Relaxed structures: SbSI

In SbSI, every Sb atom was replaced by P, As or Bi. Each began in the structure of SbSI, and the atoms and the lattice relaxed within its symmetry.

SbSI (P3m1), relaxed in HSE06+D3 (VASP):
{"group": "P3m1", "cell": {"a": 4.025, "c": 6.709}, "sites": [["I", "1c", "2/3", "1/3", 0.6891], ["S", "1b", "1/3", "2/3", 0.1966], ["Sb", "1a", 0, 0, 0.003]]}

SbSI (P3m1), relaxed in rev-vdW-DF2 (VASP):
{"group": "P3m1", "cell": {"a": 4.049, "c": 6.505}, "sites": [["I", "1c", "2/3", "1/3", 0.6745], ["S", "1b", "1/3", "2/3", 0.2103], ["Sb", "1a", 0, 0, 0.004]]}

SbSI (P3m1), relaxed in r2SCAN+D3(BJ) (VASP):
{"group": "P3m1", "cell": {"a": 4.034, "c": 6.565}, "sites": [["I", "1c", "2/3", "1/3", 0.6803], ["S", "1b", "1/3", "2/3", 0.2044], ["Sb", "1a", 0, 0, 0.004]]}

SbSI (P3m1), relaxed in PBEsol+D3(BJ) (GPAW):
{"group": "P3m1", "cell": {"a": 3.956, "c": 6.198}, "sites": [["I", "1c", "2/3", "1/3", 0.6638], ["S", "1b", "1/3", "2/3", 0.2207], ["Sb", "1a", 0, 0, 0.0042]]}

PSI (P3m1), unstable to distortion according to a learned potential, relaxed in HSE06+D3 (VASP):
{"group": "P3m1", "cell": {"a": 3.641, "c": 6.412}, "sites": [["I", "1c", "2/3", "1/3", 0.7074], ["P", "1a", 0, 0, 0.0016], ["S", "1b", "1/3", "2/3", 0.1797]]}

PSI (P3m1), unstable to distortion according to a learned potential, relaxed in rev-vdW-DF2 (VASP):
{"group": "P3m1", "cell": {"a": 3.686, "c": 6.247}, "sites": [["I", "1c", "2/3", "1/3", 0.6941], ["P", "1a", 0, 0, 0.0031], ["S", "1b", "1/3", "2/3", 0.1916]]}

PSI (P3m1), unstable to distortion according to a learned potential, relaxed in r2SCAN+D3(BJ) (VASP):
{"group": "P3m1", "cell": {"a": 3.67, "c": 6.302}, "sites": [["I", "1c", "2/3", "1/3", 0.6994], ["P", "1a", 0, 0, 0.0028], ["S", "1b", "1/3", "2/3", 0.1865]]}

PSI (P3m1), unstable to distortion according to a learned potential, relaxed in PBEsol+D3(BJ) (GPAW):
{"group": "P3m1", "cell": {"a": 3.61, "c": 5.941}, "sites": [["I", "1c", "2/3", "1/3", 0.686], ["P", "1a", 0, 0, 0.0039], ["S", "1b", "1/3", "2/3", 0.1988]]}

AsSI (P3m1), unstable to distortion according to a learned potential, relaxed in HSE06+D3 (VASP):
{"group": "P3m1", "cell": {"a": 3.778, "c": 6.542}, "sites": [["As", "1a", 0, 0, 0.0013], ["I", "1c", "2/3", "1/3", 0.7001], ["S", "1b", "1/3", "2/3", 0.1873]]}

AsSI (P3m1), unstable to distortion according to a learned potential, relaxed in rev-vdW-DF2 (VASP):
{"group": "P3m1", "cell": {"a": 3.818, "c": 6.353}, "sites": [["As", "1a", 0, 0, 0.0025], ["I", "1c", "2/3", "1/3", 0.6865], ["S", "1b", "1/3", "2/3", 0.1997]]}

AsSI (P3m1), unstable to distortion according to a learned potential, relaxed in r2SCAN+D3(BJ) (VASP):
{"group": "P3m1", "cell": {"a": 3.798, "c": 6.412}, "sites": [["As", "1a", 0, 0, 0.0022], ["I", "1c", "2/3", "1/3", 0.6922], ["S", "1b", "1/3", "2/3", 0.1943]]}

AsSI (P3m1), unstable to distortion according to a learned potential, relaxed in PBEsol+D3(BJ) (GPAW):
{"group": "P3m1", "cell": {"a": 3.737, "c": 6.05}, "sites": [["As", "1a", 0, 0, 0.0029], ["I", "1c", "2/3", "1/3", 0.6772], ["S", "1b", "1/3", "2/3", 0.2087]]}

BiSI (P3m1), relaxed in HSE06+D3 (VASP):
{"group": "P3m1", "cell": {"a": 4.14, "c": 6.746}, "sites": [["Bi", "1a", 0, 0, 0.0037], ["I", "1c", "2/3", "1/3", 0.6854], ["S", "1b", "1/3", "2/3", 0.1996]]}

BiSI (P3m1), relaxed in rev-vdW-DF2 (VASP):
{"group": "P3m1", "cell": {"a": 4.152, "c": 6.556}, "sites": [["Bi", "1a", 0, 0, 0.0042], ["I", "1c", "2/3", "1/3", 0.6718], ["S", "1b", "1/3", "2/3", 0.2126]]}

BiSI (P3m1), relaxed in PBEsol+D3(BJ) (GPAW):
{"group": "P3m1", "cell": {"a": 4.062, "c": 6.248}, "sites": [["Bi", "1a", 0, 0, 0.0042], ["I", "1c", "2/3", "1/3", 0.6603], ["S", "1b", "1/3", "2/3", 0.2243]]}

AsSI (P3m1), held on the lattice of SbSI, relaxed in HSE06+D3 (VASP):
{"group": "P3m1", "cell": {"a": 4.025, "c": 6.71}, "sites": [["As", "1a", 0, 0, 0.0021], ["I", "1c", "2/3", "1/3", 0.7191], ["S", "1b", "1/3", "2/3", 0.1675]]}

AsSI (P3m1), held on the lattice of SbSI, relaxed in rev-vdW-DF2 (VASP):
{"group": "P3m1", "cell": {"a": 4.049, "c": 6.505}, "sites": [["As", "1a", 0, 0, 0.0034], ["I", "1c", "2/3", "1/3", 0.7038], ["S", "1b", "1/3", "2/3", 0.1816]]}

AsSI (P3m1), held on the lattice of SbSI, relaxed in r2SCAN+D3(BJ) (VASP):
{"group": "P3m1", "cell": {"a": 4.034, "c": 6.567}, "sites": [["As", "1a", 0, 0, 0.0031], ["I", "1c", "2/3", "1/3", 0.7095], ["S", "1b", "1/3", "2/3", 0.176]]}

AsSI (P3m1), held on the lattice of SbSI, relaxed in PBEsol+D3(BJ) (GPAW):
{"group": "P3m1", "cell": {"a": 3.956, "c": 6.198}, "sites": [["As", "1a", 0, 0, 0.0038], ["I", "1c", "2/3", "1/3", 0.6948], ["S", "1b", "1/3", "2/3", 0.19]]}
